Relaxed structures from a DFT study of interstitial Mg in GeSe2 (I-42d)

They can include metastable forms and reference structures, such as a clean host or a free molecule. Learned potentials proposed many of the starting structures, and made any amorphous part.

A periodic cell (Ge16MgSe32, charge +2), relaxed in r2SCAN+rVV10:
49
Lattice="-11.5864 0 0 0 -11.5864 0 -5.7932 -5.7932 9.6418" pbc="T T T"
Se -1.375 -7.399 0.995
Se -4.411 -4.19 0.981
Se -4.363 -10.105 1.131
Se -1.428 -1.479 1.137
Se -7.256 -1.411 1.132
Se -10.136 -10.174 1.152
Se -7.263 -7.171 1.189
Se -10.116 -4.421 1.216
Ge -5.871 -8.725 2.302
Ge -11.503 -2.851 2.315
Ge -11.551 -8.784 2.42
Mg -2.882 -5.783 2.369
Ge -5.833 -2.807 2.387
Se -4.28 -13.02 3.525
Se -13.103 -10.178 3.538
Se -10.097 -13.024 3.568
Se -7.266 -10.149 3.554
Se -10.166 -7.274 3.584
Se -7.209 -4.312 3.564
Se -4.486 -7.32 3.728
Se -12.877 -4.26 3.751
Ge -8.65 -14.457 4.792
Ge -2.936 -14.438 4.848
Ge -14.454 -8.742 4.837
Ge -8.705 -8.713 4.787
Se -13.031 -7.221 5.945
Se -4.366 -4.377 5.94
Se -13.034 -13.025 6.002
Se -7.202 -13.017 5.997
Se -10.146 -10.156 5.992
Se -4.361 -10.153 5.996
Se -7.27 -7.261 5.974
Se -10.1 -4.32 5.97
Ge -14.489 -11.582 7.184
Ge -8.682 -11.592 7.168
Ge -14.491 -5.798 7.182
Ge -8.685 -5.789 7.17
Se -7.217 -15.963 8.373
Se -13.056 -15.921 8.361
Se -15.903 -13.041 8.39
Se -10.111 -13.043 8.407
Se -13.036 -10.132 8.357
Se -7.261 -10.142 8.422
Se -15.919 -7.266 8.365
Se -10.153 -7.206 8.367
Ge -11.625 -11.615 9.523
Ge -5.745 -11.56 9.542
Ge -11.598 -5.766 9.561
Ge -5.777 -5.822 9.565

A periodic cell (Ge16MgSe32), relaxed in r2SCAN+rVV10:
49
Lattice="-11.5864 0 0 0 -11.5864 0 -5.7932 -5.7932 9.6418" pbc="T T T"
Ge -11.451 -11.532 0.026
Ge -5.879 -11.59 0.061
Se -1.048 -7.421 0.987
Se -7.499 -7.267 1.139
Se -9.93 -4.364 1.137
Se -4.895 -4.106 1.102
Se -1.301 -1.456 1.155
Se -9.959 -10.207 1.321
Se -4.485 -10.101 1.26
Mg -3.003 -5.72 1.277
Se -7.399 -1.34 1.259
Ge -5.961 -8.58 2.342
Ge -11.492 -3.003 2.289
Ge -11.396 -8.766 2.523
Ge -6.231 -2.311 3.134
Se -3.982 -13.097 3.175
Se -4.36 -7.116 3.443
Se -13.015 -4.511 3.411
Se -7.234 -4.466 3.448
Se -13.064 -10.114 3.509
Se -10.151 -13.262 3.672
Se -7.229 -10.025 3.706
Se -10.114 -7.265 3.793
Ge -2.834 -2.963 4.623
Ge -2.91 -8.62 4.665
Ge -8.642 -3.147 4.807
Ge -8.727 -8.746 5.039
Se -7.018 -13.043 5.278
Se -12.968 -13.082 5.808
Se -4.353 -10.136 5.77
Se -13.051 -7.222 5.914
Se -4.306 -4.296 5.909
Se -7.259 -7.263 6.16
Se -10.112 -10.185 6.253
Se -10.089 -4.29 6.261
Ge -14.486 -11.637 6.926
Ge -14.455 -5.752 7.134
Ge -8.552 -11.807 7.296
Ge -8.676 -5.826 7.391
Se -16.036 -13.014 8.082
Se -13.159 -10.21 8.216
Se -12.998 -15.934 8.346
Se -15.878 -7.173 8.365
Se -7.184 -15.923 8.503
Se -10.132 -7.244 8.6
Se -10.166 -13.008 8.779
Se -7.417 -10.162 8.871
Ge -17.166 -11.493 9.491
Ge -11.822 -11.574 9.612

A periodic cell (Ge16MgSe32, charge +1, atomic moments summing to 0.6 μB), relaxed in r2SCAN+rVV10:
49
Lattice="-11.5864 0 0 0 -11.5864 0 -5.7932 -5.7932 9.6418" pbc="T T T"
Se -1.373 -7.359 0.992
Se -4.382 -4.199 0.99
Se -10.142 -10.153 1.132
Se -4.345 -10.134 1.104
Se -10.04 -4.407 1.127
Se -7.231 -1.44 1.139
Se -7.345 -7.194 1.175
Se -1.46 -1.468 1.161
Ge -5.881 -8.721 2.274
Ge -11.488 -2.875 2.29
Ge -11.554 -8.762 2.405
Mg -2.874 -5.778 2.383
Ge -5.806 -2.826 2.407
Se -10.076 -13.018 3.549
Se -13.088 -10.162 3.537
Se -4.303 -13.009 3.57
Se -7.272 -10.142 3.565
Se -10.168 -7.267 3.583
Se -7.203 -4.325 3.575
Se -4.454 -7.313 3.717
Se -12.916 -4.248 3.751
Ge -14.446 -8.734 4.84
Ge -8.712 -8.713 4.79
Ge -8.652 -2.875 4.78
Ge -2.962 -14.451 4.888
Se -13.014 -13.015 5.989
Se -7.203 -13.027 5.982
Se -4.351 -10.158 5.991
Se -10.164 -10.148 5.998
Se -7.263 -7.253 5.962
Se -13.025 -7.223 5.954
Se -4.422 -4.364 6.015
Se -10.107 -4.317 5.973
Ge -14.464 -11.579 7.182
Ge -8.688 -11.593 7.162
Ge -14.507 -5.798 7.191
Ge -8.693 -5.797 7.164
Se -10.156 -7.232 8.344
Se -7.236 -15.969 8.377
Se -13.042 -15.94 8.37
Se -15.909 -13.043 8.353
Se -10.111 -13.033 8.417
Se -13.028 -10.123 8.368
Se -7.249 -10.137 8.401
Se -15.92 -7.258 8.403
Ge -17.301 -11.543 9.521
Ge -11.646 -11.631 9.559
Ge -11.579 -5.789 9.56
Ge -5.806 -5.828 9.59

A periodic cell (Ge16MgSe32, charge +2), relaxed in r2SCAN+rVV10:
49
Lattice="-11.5864 0 0 0 -11.5864 0 -5.7932 -5.7932 9.6418" pbc="T T T"
Ge -5.763 -5.764 0.002
Se -10.099 -10.123 1.14
Se -1.413 -1.41 1.119
Se -4.294 -10.116 1.171
Se -7.19 -7.236 1.184
Se -1.427 -7.174 1.237
Se -4.336 -4.303 1.193
Se -7.216 -1.403 1.163
Se -10.082 -4.36 1.251
Ge -11.592 -8.724 2.311
Ge -11.507 -2.797 2.304
Ge -5.744 -8.678 2.376
Ge -5.774 -2.842 2.373
Se -9.945 -7.325 3.407
Se -13.154 -4.193 3.395
Se -10.156 -12.955 3.613
Se -4.329 -12.982 3.589
Se -12.938 -10.147 3.626
Se -7.175 -10.124 3.608
Se -4.28 -7.238 3.577
Se -7.233 -4.278 3.584
Ge -8.638 -14.371 4.747
Ge -2.885 -8.734 4.748
Mg -11.554 -5.764 4.717
Ge -2.93 -14.391 4.855
Ge -8.579 -8.715 4.869
Se -13.006 -13.024 6.037
Se -7.218 -12.99 6.021
Se -10.092 -10.091 6.039
Se -4.303 -10.124 6.017
Se -7.181 -7.158 5.969
Se -4.317 -4.371 5.952
Se -13.04 -7.354 6.158
Se -10.056 -4.184 6.152
Ge -14.453 -11.567 7.244
Ge -8.651 -11.545 7.251
Ge -8.621 -5.799 7.256
Ge -14.468 -5.723 7.253
Se -12.972 -15.887 8.394
Se -7.192 -15.889 8.39
Se -15.899 -13.009 8.449
Se -13.011 -10.131 8.441
Se -7.198 -10.102 8.448
Se -15.908 -7.209 8.382
Se -10.125 -7.215 8.392
Se -10.084 -12.982 8.457
Ge -11.548 -17.344 9.63
Ge -17.34 -11.553 9.633
Ge -5.757 -5.757 9.579

A periodic cell (Ge16MgSe32, charge +2), relaxed in r2SCAN+rVV10:
49
Lattice="-11.5864 0 0 0 -11.5864 0 -5.7932 -5.7932 9.6418" pbc="T T T"
Ge -5.829 -5.688 0.015
Ge -11.524 -0.02 0.026
Se -10.111 -10.063 1.125
Se -7.23 -7.25 1.107
Se -10.121 -4.295 1.166
Se -4.317 -4.328 1.203
Se -7.226 -1.427 1.189
Se -1.446 -1.406 1.192
Se -4.381 -10.257 1.334
Se -1.374 -7.063 1.317
Ge -11.528 -8.683 2.415
Ge -5.807 -8.616 2.405
Ge -11.583 -2.864 2.384
Ge -5.779 -2.876 2.4
Se -13.037 -10.094 3.549
Se -7.241 -10.097 3.544
Se -10.099 -7.187 3.545
Se -4.288 -7.207 3.537
Se -10.121 -13.015 3.576
Se -4.341 -13.026 3.602
Se -13.014 -4.285 3.61
Se -7.221 -4.314 3.609
Ge -8.673 -8.64 4.741
Ge -8.686 -14.455 4.777
Ge -14.468 -14.44 4.812
Ge -14.465 -8.651 4.799
Se -10.137 -10.084 5.922
Se -13.03 -12.977 5.986
Se -7.23 -13.032 6.013
Se -4.339 -10.092 5.97
Se -13.005 -7.212 5.978
Se -7.217 -7.221 5.951
Se -10.144 -4.294 6.012
Se -4.313 -4.319 5.997
Ge -8.64 -11.476 7.09
Ge -8.721 -5.822 7.111
Ge -14.465 -11.522 7.175
Ge -14.463 -5.777 7.176
Se -7.098 -15.995 8.217
Se -10.257 -12.883 8.206
Se -12.996 -15.931 8.379
Se -15.918 -12.966 8.382
Se -13.021 -10.073 8.39
Se -7.249 -10.071 8.382
Se -15.915 -7.214 8.396
Se -10.078 -7.248 8.418
Ge -5.741 -11.475 9.538
Mg -8.685 -14.441 9.571
Ge -11.602 -5.841 9.551

A periodic cell (Ge16MgSe32, charge +1, atomic moments summing to 0.6 μB), relaxed in r2SCAN+rVV10:
49
Lattice="-11.5864 0 0 0 -11.5864 0 -5.7932 -5.7932 9.6418" pbc="T T T"
Ge -11.593 -0.043 0.038
Ge -11.571 -5.719 0.06
Ge -5.785 -0.213 0.093
Ge -5.901 -5.536 0.408
Se -7.323 -7.664 0.801
Se -4.379 -10.192 1.09
Se -10.143 -10.129 1.177
Se -1.412 -7.202 1.231
Se -1.461 -1.486 1.243
Se -10.12 -4.327 1.31
Se -4.202 -4.021 1.366
Se -7.24 -1.485 1.413
Ge -5.896 -8.801 2.311
Ge -11.571 -8.687 2.397
Ge -11.578 -2.87 2.477
Ge -5.716 -2.808 2.648
Se -4.442 -7.29 3.442
Se -13.075 -10.144 3.518
Se -10.107 -7.271 3.608
Se -10.134 -12.992 3.668
Se -7.228 -10.212 3.684
Se -12.975 -4.309 3.751
Se -7.204 -4.312 3.766
Se -4.35 -12.931 3.921
Ge -2.964 -8.702 4.675
Ge -8.685 -8.72 4.811
Ge -14.456 -14.474 4.922
Ge -8.708 -14.432 4.89
Se -13.104 -7.228 5.833
Se -10.128 -10.138 6.049
Se -4.335 -10.106 6.008
Se -7.303 -7.202 6.016
Se -13.02 -12.921 6.099
Se -10.193 -4.316 6.116
Se -4.355 -4.297 6.119
Se -7.257 -13.075 6.154
Ge -14.613 -5.972 7.12
Ge -8.631 -11.49 7.275
Ge -14.461 -11.402 7.347
Ge -8.732 -5.837 7.314
Mg -11.704 -14.317 7.965
Se -15.917 -12.917 8.443
Se -10.179 -7.362 8.405
Se -16.005 -7.339 8.445
Se -7.27 -15.983 8.491
Se -7.181 -10.05 8.462
Se -12.994 -9.977 8.471
Se -13.261 -16.265 8.634
Se -9.963 -12.681 8.856

A periodic cell (Ge16MgSe32, charge +1, atomic moments summing to 0.6 μB), relaxed in r2SCAN+rVV10:
49
Lattice="-11.5864 0 0 0 -11.5864 0 -5.7932 -5.7932 9.6418" pbc="T T T"
Ge -11.546 -5.797 0.03
Ge -11.508 -11.501 0.202
Se -4.319 -10.218 0.979
Se -7.194 -7.261 1.065
Se -4.34 -4.289 1.14
Se -10.076 -4.352 1.215
Se -7.26 -1.402 1.233
Se -1.399 -7.188 1.308
Se -1.415 -1.444 1.295
Se -10.035 -10.165 1.491
Ge -5.753 -8.758 2.204
Ge -11.513 -2.911 2.427
Ge -5.785 -2.88 2.358
Ge -11.555 -8.654 2.485
Se -4.343 -7.315 3.438
Se -7.176 -10.115 3.519
Se -4.285 -13.081 3.572
Se -9.988 -7.197 3.631
Se -7.211 -4.331 3.587
Se -10.123 -13.056 3.688
Se -12.951 -10.124 3.702
Se -12.983 -4.392 3.661
Ge -3.064 -8.821 4.708
Ge -8.555 -14.419 4.821
Ge -8.458 -8.636 4.879
Ge -2.915 -2.929 4.854
Mg -11.419 -5.903 5.446
Se -4.419 -4.414 5.915
Se -13.058 -13.072 6.038
Se -7.124 -12.945 5.984
Se -4.437 -10.244 5.991
Se -9.981 -10.09 5.966
Se -7.066 -7.174 6.05
Se -13.333 -7.48 6.211
Se -9.794 -4.163 6.368
Ge -14.516 -11.619 7.232
Ge -8.59 -11.546 7.224
Ge -14.657 -5.769 7.296
Ge -8.441 -5.871 7.592
Se -10.543 -7.3 7.983
Se -13.073 -15.937 8.313
Se -10.086 -12.969 8.378
Se -13.032 -10.147 8.365
Se -15.949 -13.071 8.461
Se -7.188 -10.123 8.496
Se -6.897 -15.758 8.565
Se -15.925 -7.212 8.63
Ge -11.653 -5.864 9.503
Ge -11.551 -11.548 9.573

A periodic cell (Ge16MgSe32), relaxed in r2SCAN+rVV10:
49
Lattice="-11.5864 0 0 0 -11.5864 0 -5.7932 -5.7932 9.6418" pbc="T T T"
Ge -11.912 -11.5 0.576
Se -9.909 -9.467 0.922
Se -1.892 -1.9 1.033
Se -7.011 -1.613 1.027
Se -7.309 -7.293 1.072
Se -4.253 -4.319 1.113
Se -4.309 -10.188 1.215
Se -1.416 -7.179 1.18
Se -10.29 -4.353 1.248
Mg -8.993 -11.671 1.761
Ge -5.841 -8.711 2.281
Ge -11.921 -2.996 2.342
Ge -11.438 -8.501 2.384
Ge -5.657 -3 2.471
Se -12.939 -10.083 3.396
Se -4.386 -7.283 3.488
Se -7.304 -4.394 3.455
Se -10.325 -13.084 3.552
Se -7.259 -10.153 3.597
Se -4.383 -13.119 3.783
Se -10.18 -7.104 3.827
Se -13.046 -4.457 3.83
Ge -2.853 -8.684 4.673
Ge -8.69 -2.913 4.698
Ge -8.717 -8.66 4.825
Ge -14.524 -3.007 4.964
Se -7.268 -13.018 5.849
Se -4.301 -10.109 5.867
Se -10.157 -10.156 5.965
Se -13.135 -7.28 6.043
Se -7.196 -7.269 6
Se -10.074 -4.337 5.968
Se -13.073 -13.075 6.069
Se -4.411 -4.39 6.207
Ge -8.727 -11.65 7.137
Ge -14.471 -11.504 7.159
Ge -8.588 -5.748 7.198
Ge -14.589 -5.897 7.389
Se -16.009 -12.909 8.254
Se -7.301 -10.153 8.268
Se -10.113 -7.237 8.257
Se -12.991 -15.986 8.386
Se -10.146 -13.052 8.396
Se -13.011 -10.13 8.406
Se -7.223 -15.959 8.476
Se -15.883 -7.077 8.958
Ge -5.85 -11.525 9.541
Ge -11.458 -5.782 9.52
Ge -11.574 -11.595 9.637

A periodic cell (Ge16MgSe32), relaxed in r2SCAN+rVV10:
49
Lattice="-11.5864 0 0 0 -11.5864 0 -5.7932 -5.7932 9.6418" pbc="T T T"
Ge -11.539 -5.732 0.095
Se -10.206 -10.11 0.825
Se -4.431 -10.078 1.106
Se -7.303 -7.154 1.216
Se -1.464 -7.163 1.244
Se -7.253 -1.454 1.224
Se -1.371 -1.367 1.166
Se -4.397 -4.375 1.275
Se -10.08 -4.23 1.315
Ge -11.738 -8.915 2.143
Ge -5.854 -8.689 2.383
Ge -5.794 -2.841 2.464
Ge -11.486 -2.632 2.534
Mg -8.903 -5.551 3.327
Se -7.284 -10.245 3.446
Se -13.146 -10.239 3.493
Se -13.019 -4.172 3.511
Se -4.283 -12.957 3.554
Se -10.359 -7.666 3.637
Se -4.377 -7.292 3.582
Se -10.025 -12.863 3.702
Se -7.084 -3.96 4.084
Ge -14.462 -14.4 4.813
Ge -8.689 -8.925 4.803
Ge -2.891 -8.721 4.785
Ge -8.79 -14.205 5.48
Se -10.424 -4.891 5.57
Se -12.975 -7.188 5.836
Se -7.349 -7.244 5.778
Se -4.384 -10.179 5.949
Se -6.962 -12.456 6.05
Se -4.289 -4.298 5.997
Se -13.03 -13.004 6.078
Se -10.107 -10.121 6.215
Ge -8.934 -5.931 7.039
Ge -14.437 -5.822 7.104
Ge -14.497 -11.526 7.218
Ge -8.511 -11.431 7.397
Se -7.394 -16.022 8.135
Se -15.99 -7.279 8.177
Se -13.043 -16.012 8.409
Se -13.023 -10.071 8.386
Se -10.061 -12.958 8.458
Se -15.867 -12.94 8.542
Se -10.12 -7.355 8.532
Se -7.25 -9.971 8.792
Ge -5.862 -5.822 9.35
Ge -11.595 -11.525 9.614
Ge -11.595 -5.858 9.608

A periodic cell (Ge16MgSe32), relaxed in r2SCAN+rVV10:
49
Lattice="-11.5864 0 0 0 -11.5864 0 -5.7932 -5.7932 9.6418" pbc="T T T"
Ge -11.562 -5.842 0.011
Ge -11.471 -11.388 0.171
Se -4.33 -10.273 0.862
Se -7.19 -7.258 0.994
Se -10.085 -4.374 1.163
Se -4.347 -4.291 1.168
Se -1.374 -1.409 1.245
Se -7.289 -1.39 1.323
Se -1.397 -7.176 1.358
Se -10.015 -10.162 1.594
Ge -5.753 -8.785 2.122
Ge -11.496 -2.9 2.39
Ge -5.803 -2.895 2.388
Ge -11.552 -8.642 2.531
Se -4.372 -7.315 3.354
Se -7.151 -10.068 3.524
Se -4.275 -13.096 3.573
Se -7.204 -4.364 3.62
Se -10.079 -13.069 3.652
Se -12.979 -10.136 3.697
Se -10.001 -7.179 3.687
Se -12.94 -4.38 3.651
Ge -3.114 -8.815 4.649
Ge -8.602 -14.487 4.846
Ge -14.454 -2.922 4.84
Ge -8.408 -8.573 4.936
Mg -11.386 -5.937 5.553
Se -9.934 -10.121 5.902
Se -4.399 -4.405 5.86
Se -7.151 -12.984 5.962
Se -4.428 -10.226 5.998
Se -13.066 -13.05 6.055
Se -13.402 -7.46 6.122
Se -7.13 -7.137 6.212
Se -9.814 -4.167 6.428
Ge -8.593 -11.567 7.211
Ge -14.518 -11.594 7.283
Ge -14.679 -5.769 7.273
Ge -8.496 -5.826 7.906
Se -10.677 -7.463 7.968
Se -13.056 -15.982 8.285
Se -12.98 -10.064 8.299
Se -16 -13.123 8.405
Se -10.086 -12.964 8.396
Se -6.678 -15.607 8.47
Se -7.192 -10.143 8.483
Se -15.913 -7.184 8.652
Ge -11.557 -11.503 9.537
Ge -11.69 -5.989 9.461

A periodic cell (Ge16MgSe32, charge +1, atomic moments summing to 0.6 μB), relaxed in r2SCAN+rVV10:
49
Lattice="-11.5864 0 0 0 -11.5864 0 -5.7932 -5.7932 9.6418" pbc="T T T"
Ge -0.243 -11.548 0.226
Se -10.201 -9.671 0.922
Se -6.988 -1.651 0.984
Se -7.25 -7.284 1.115
Se -1.8 -1.731 1.084
Se -4.271 -10.199 1.247
Se -1.506 -7.155 1.192
Se -4.271 -4.385 1.164
Se -10.264 -4.34 1.234
Mg -8.857 -11.657 1.83
Ge -5.777 -8.7 2.307
Ge -11.837 -2.947 2.341
Ge -11.612 -8.512 2.434
Ge -5.666 -3.017 2.475
Se -7.334 -4.367 3.471
Se -10.304 -13.044 3.575
Se -7.25 -10.162 3.561
Se -12.991 -10.08 3.555
Se -4.378 -7.264 3.563
Se -10.138 -7.159 3.688
Se -13.053 -4.408 3.749
Se -4.392 -13.118 3.769
Ge -8.696 -2.89 4.731
Ge -8.728 -8.688 4.8
Ge -2.905 -8.68 4.779
Ge -14.507 -2.978 4.948
Se -7.265 -13.002 5.889
Se -7.21 -7.266 5.936
Se -10.141 -4.329 5.922
Se -10.17 -10.148 5.974
Se -4.34 -10.123 5.966
Se -13.084 -7.254 6.038
Se -13.058 -13.075 6.079
Se -4.384 -4.381 6.186
Ge -8.65 -5.771 7.095
Ge -14.489 -11.553 7.197
Ge -8.721 -11.615 7.16
Ge -14.511 -5.844 7.343
Se -7.253 -15.949 8.33
Se -7.291 -10.138 8.315
Se -10.107 -7.235 8.253
Se -10.141 -13.058 8.382
Se -15.988 -12.954 8.362
Se -13.031 -10.146 8.419
Se -12.998 -15.96 8.48
Se -15.814 -7.117 8.871
Ge -11.425 -5.774 9.539
Ge -11.567 -11.601 9.604
Ge -5.863 -11.54 9.581

A periodic cell (Ge32MgSe64, charge +2), relaxed in r2SCAN+rVV10:
97
Lattice="0 -11.5864 -9.6418 -11.5864 0 -9.6418 11.5864 0 -9.6418" pbc="T T T"
Se -1.446 -10.122 -25.303
Ge 2.87 -8.695 -24.109
Se 1.444 -10.156 -22.908
Se -4.339 -10.123 -22.888
Se -1.446 -7.25 -22.88
Ge -2.909 -11.563 -21.676
Se -1.42 -10.16 -20.492
Se -7.24 -10.149 -20.498
Se 4.32 -10.135 -20.473
Se -4.309 -7.247 -20.455
Se 1.463 -7.235 -20.515
Se -1.482 -4.34 -20.45
Ge 0.058 -5.75 -19.353
Ge 5.786 -11.558 -19.275
Se -1.356 -7.376 -18.234
Se -4.433 -4.208 -18.237
Se -10.151 -10.139 -18.078
Se -4.361 -10.119 -18.113
Se 1.458 -10.146 -18.082
Se 7.234 -10.138 -18.06
Se 4.357 -7.24 -18.078
Se -1.433 -1.466 -18.109
Se -7.267 -7.189 -18.046
Se 1.476 -4.395 -18.042
Ge -5.863 -8.739 -16.94
Ge 5.797 -8.679 -16.862
Mg -2.896 -5.793 -16.866
Ge 0.069 -2.847 -16.937
Ge 0.052 -8.762 -16.802
Se -1.5 -10.162 -15.697
Se -7.253 -10.142 -15.668
Se 4.346 -10.125 -15.668
Se -10.136 -7.248 -15.686
Se 7.241 -7.242 -15.655
Se 4.342 -4.336 -15.682
Se -4.302 -1.424 -15.693
Se 1.456 -1.443 -15.661
Se 1.432 -7.261 -15.629
Se -7.229 -4.329 -15.634
Se -4.482 -7.33 -15.502
Se -1.315 -4.255 -15.5
Ge 8.691 -8.684 -14.459
Ge 2.925 -2.888 -14.463
Ge -2.855 -8.745 -14.385
Ge 2.912 -8.708 -14.44
Ge -8.704 -2.883 -14.437
Ge -2.942 -2.839 -14.384
Se -7.263 -7.269 -13.251
Se -1.444 -7.205 -13.291
Se 4.338 -7.224 -13.274
Se -10.133 -4.362 -13.27
Se -4.354 -4.376 -13.287
Se 4.351 -1.425 -13.267
Se -4.338 -10.154 -13.227
Se 1.455 -10.134 -13.242
Se 1.471 -4.313 -13.246
Se 7.248 -4.336 -13.236
Se -7.249 -1.454 -13.243
Se -1.457 -1.431 -13.229
Ge -8.67 -5.782 -12.066
Ge 2.876 -5.806 -12.067
Ge 8.694 -5.795 -12.069
Ge -8.692 -0.004 -12.05
Ge 2.895 0 -12.051
Ge -2.9 -5.794 -12.031
Ge 8.703 -0.022 -12.036
Se -4.359 -7.237 -10.866
Se 1.437 -7.236 -10.854
Se -1.441 -4.35 -10.863
Se 4.329 -4.354 -10.872
Se -10.145 -1.443 -10.859
Se 7.211 -1.424 -10.854
Se -1.467 -10.148 -10.828
Se -7.237 -4.352 -10.847
Se 1.465 -1.451 -10.838
Se -4.327 -1.438 -10.829
Ge 0.014 -11.576 -9.659
Ge 5.741 -5.835 -9.714
Ge -5.809 -0.014 -9.658
Ge -5.79 -5.79 -9.636
Ge -0.004 -5.796 -9.64
Ge 0.007 -0.026 -9.633
Se -1.449 -7.241 -8.443
Se -4.342 -4.344 -8.444
Se 1.436 -4.341 -8.448
Se -7.229 -1.447 -8.43
Se -1.441 -1.444 -8.415
Se 4.336 -1.44 -8.441
Ge -0.008 -8.687 -7.24
Ge -5.782 -2.901 -7.238
Ge -0.004 -2.91 -7.224
Ge 5.74 -2.828 -7.163
Se -1.449 -4.349 -6.022
Se -4.346 -1.466 -6.016
Se 1.445 -1.467 -6.023
Ge -2.89 -2.904 -4.822
Se -1.452 -1.458 -3.611

A periodic cell (Ge32MgSe64), relaxed in r2SCAN+rVV10:
97
Lattice="0 -11.5864 -9.6418 -11.5864 0 -9.6418 11.5864 0 -9.6418" pbc="T T T"
Ge -0.316 -11.522 -28.312
Se -1.293 -10.115 -25.533
Ge -2.772 -8.762 -24.221
Ge 2.875 -8.636 -24.038
Se -4.219 -10.19 -22.999
Se -1.426 -7.291 -22.952
Se 1.439 -10.132 -22.89
Ge 2.875 -11.571 -21.678
Ge -2.918 -5.9 -21.748
Ge 8.673 -11.554 -21.59
Ge 2.897 -5.829 -21.605
Se -7.148 -10.117 -20.503
Se -1.405 -10.145 -20.473
Se -4.406 -7.262 -20.516
Se -1.482 -4.469 -20.538
Se 4.308 -10.166 -20.426
Se 1.455 -7.293 -20.432
Ge -5.636 -11.519 -19.361
Ge -0.048 -5.873 -19.278
Ge 5.809 -5.842 -19.19
Se -9.882 -9.39 -18.373
Se -1.842 -1.912 -18.293
Se -7.303 -7.244 -18.166
Se -1.488 -7.311 -18.063
Se -4.329 -4.304 -18.099
Se 1.437 -10.151 -18.011
Se 7.193 -10.189 -18.036
Se -4.316 -10.114 -18.014
Se 4.347 -7.254 -17.975
Se 1.322 -4.417 -18.013
Ge -0.289 -3.004 -16.977
Ge -5.852 -8.657 -16.93
Ge 5.767 -8.751 -16.807
Ge -0.04 -8.722 -16.824
Ge -5.801 -2.936 -16.829
Ge 5.937 -2.93 -16.776
Se 4.273 -4.257 -15.75
Se 1.234 -1.415 -15.777
Se -7.268 -10.117 -15.65
Se -4.43 -7.259 -15.655
Se 7.289 -7.323 -15.687
Se 4.323 -10.17 -15.567
Se -1.492 -10.141 -15.606
Se 1.414 -7.301 -15.607
Se -7.266 -4.362 -15.616
Se -1.443 -4.429 -15.489
Se -4.42 -1.505 -15.547
Se -10.16 -7.09 -15.404
Ge 2.851 -2.777 -14.567
Ge -2.971 -8.702 -14.43
Ge 2.855 -8.732 -14.377
Ge -2.945 -2.957 -14.403
Ge -8.657 -2.897 -14.36
Se 1.46 -4.237 -13.356
Se 4.303 -1.363 -13.355
Se 4.317 -7.2 -13.299
Se 7.287 -4.365 -13.286
Se -1.421 -1.51 -13.287
Se -4.378 -10.179 -13.243
Se -1.516 -7.273 -13.222
Se -4.382 -4.37 -13.155
Se 1.428 -10.12 -13.074
Se -7.224 -7.281 -13.149
Se -10.1 -4.294 -13.101
Se -7.271 -1.412 -13.146
Ge 2.936 -5.655 -12.139
Ge -2.784 0 -12.098
Ge -2.913 -5.81 -11.981
Ge -8.734 -0.017 -11.872
Se 1.403 -7.047 -11.02
Se -1.487 -4.289 -10.851
Se 4.394 -4.289 -10.878
Se 7.144 -1.454 -10.889
Se -4.228 -1.421 -10.871
Se 1.451 -1.446 -10.841
Se -1.509 -10.18 -10.697
Se -4.297 -7.268 -10.721
Se -7.241 -4.411 -10.741
Se -10.046 -1.238 -10.345
Ge 0.031 -5.664 -9.66
Ge 5.799 -5.769 -9.634
Ge 0.025 -0.004 -9.608
Ge 5.75 -0.046 -9.595
Se -6.998 -1.588 -8.626
Se -1.352 -7.086 -8.382
Se -4.289 -4.394 -8.373
Se 1.507 -4.267 -8.445
Se -1.398 -1.453 -8.392
Se 4.326 -1.482 -8.366
Mg -9.022 -0.048 -7.95
Ge 0.184 -8.485 -7.23
Ge 0.068 -2.871 -7.177
Se -1.407 -4.308 -6.001
Se -4.285 -1.44 -5.934
Se 1.477 -1.448 -5.917
Ge -2.805 -2.882 -4.731
Se -1.434 -1.42 -3.483
